TaNb2Si4Ge2 (P1)

TaNb2Si4Ge2 was modelled from TaNb2Ge6 (C222) by replacing 66.7% of the Ge by Si in an ordered pattern.

How was it computed?
Our DFT code relaxed the cell in r2SCAN, with our DFT code's soft PAW datasets, plane waves to 500 eV, Gaussian smearing of 0.1 eV. A copy was also relaxed with the hybrid HSE06 (our DFT code) and PBEsol (our DFT code).

Computing times, on virtual CPUs of a shared AMD EPYC server
Method | k-points | One run
r2SCAN (our DFT code) | 7×7×5 | 2.5 min on 1 CPU
PBEsol (our DFT code) | 7×7×5 | 89 s on 1 CPU
r2SCAN+SOC (our DFT code) | 7×7×5 | 2 min on 2 CPUs
OFR2 (VASP) | 7×7×5 | not given
HSE06 (our DFT code) | 7×7×5 | 2.1 min on 4 CPUs
One run is the wall time to compute the 9-atom cell from scratch, at fixed geometry with those k-points, plus any analysis of its bands, orbitals and charges, which differs between methods.

HSE06 tends to make a metal's bands too wide and its moments too large, so a GGA is often nearer to measurement. The density of states is a broadened average over interpolated bands, and can be 20% or more from the value at the Fermi level itself.

Where are the atoms?
data_TaNb2Si4Ge2
_symmetry_space_group_name_H-M 'P1'
_symmetry_Int_Tables_number 1
_cell_length_a 4.852
_cell_length_b 4.852
_cell_length_c 6.637
_cell_angle_alpha 90.04
_cell_angle_beta 90.03
_cell_angle_gamma 119.99
loop_
_atom_site_label
_atom_site_fract_x
_atom_site_fract_y
_atom_site_fract_z
Si1 0.6809 0.3457 0.9957
Ge1 0.3229 0.6607 0.0013
Si2 0.841 0.6575 0.6665
Si3 0.1602 0.3413 0.6664
Si4 0.1552 0.8199 0.3378
Ge2 0.8381 0.1766 0.3324
Nb1 0.5009 0.4974 0.3352
Nb2 0.4981 0.0017 0.6678
Ta1 0.0028 0.9991 0.9969

What is known of its stability?
At 0 K, PBEsol finds no imaginary vibration at the zone centre. Its r2SCAN energy of mixing from TaNb2Ge6 and TaNb2Si6 in the C222 structure is +20 meV/atom.

What does the calculation predict?
Property | Method and value
Formation energy (eV/atom) | r2SCAN gives −0.417, HSE06 gives −0.504, PBEsol gives −0.543
Volume per atom (Å³) | r2SCAN gives 15.04, HSE06 gives 14.92, PBEsol gives 14.84
Bulk modulus (GPa) | r2SCAN gives 177, PBEsol gives 181
Density of states within 0.4 eV of E_F (states/eV per atom) | r2SCAN gives 0.30, HSE06 gives 0.25, PBEsol gives 0.32

It has no band gap in r2SCAN, and the states at the Fermi level are mainly Nb d and Ta d. It has none in HSE06 either.